Crystal record: CrAs2S4 (P-1)

CrAs2S4 was modelled from CrV2S4 (C2/m) by replacing V by As.

The DFT code relaxed the cell in PBEsol, with the DFT code's soft PAW datasets, plane waves to 420 eV, Gaussian smearing of 0.1 eV. That geometry also served for r2SCAN.

Computing times, on virtual CPUs of a shared Intel Xeon server
Method | k-points | One run
PBEsol | 6×6×6 | 3.9 min on 8 CPUs
r2SCAN | 6×6×6 | 2.4 min on 8 CPUs
HSE06 | 6×6×6 | 7.2 min on 16 CPUs
PBEsol+DMFT (w2dynamics) | 10×6×6 | not given
One run is the wall time to compute the 14-atom cell from scratch, at fixed geometry with those k-points, plus any analysis of its bands, orbitals and charges, which differs between methods. DMFT's k-points and times are for primitive cells, which can have fewer atoms, and one run covers its bands and all the iterations of its loop.

The formation energy's elemental references include the S8 molecule. Bulk CrAs2S4 was computed with one antiparallel order, which can lower its symmetry. At its relaxed geometry under PBEsol, the parallel order ends about 55 meV per magnetic atom higher, and no other order was tried.

The crystal is triclinic (P-1). Its primitive cell in POSCAR format:
CrAs2S4
1.0
6.7222 -1.8019 -0.0785
-0.0739 6.9259 0.002
3.96 1.692 5.6508
S As Cr
8 4 2
Direct
0.8113 0.8384 0.4401
0.1887 0.1616 0.5599
0.7335 0.1679 0.0417
0.2665 0.8321 0.9583
0.8113 0.3384 0.4402
0.1887 0.6616 0.5598
0.7334 0.6678 0.0418
0.2666 0.3322 0.9582
0.2444 0.9906 0.2769
0.7556 0.0094 0.7231
0.2445 0.4908 0.2766
0.7555 0.5092 0.7234
0 0 0
0 0.5 0

Cr has 6 S at 2.38 to 2.55 Å; As has 6 S at 2.45 to 2.78 Å.

Property | PBEsol | r2SCAN
Band gap (eV) | 0.00 | 0.13
Formation energy (eV/atom) | −0.203 | n/a
Volume per atom (Å³) | 18.89 | n/a

It has no band gap in PBEsol. The machine-learned potential SevenNet-0 has no result, as it relaxes the crystal to another structure. Dynamical mean-field theory (PBEsol+DMFT in w2dynamics; U = 4.5 eV and J = 0.7 eV on Cr d; a static U of 2 eV on As p and 3 eV on S p) describes the paramagnet at 600 K. Such results depend on U and J, and some true Mott insulators stay metals. The paramagnet is a bad metal, in which d electrons of Cr scatter too strongly to form quasiparticles, so it has no mass enhancement. It has unscreened d moments of up to 3.7 μB.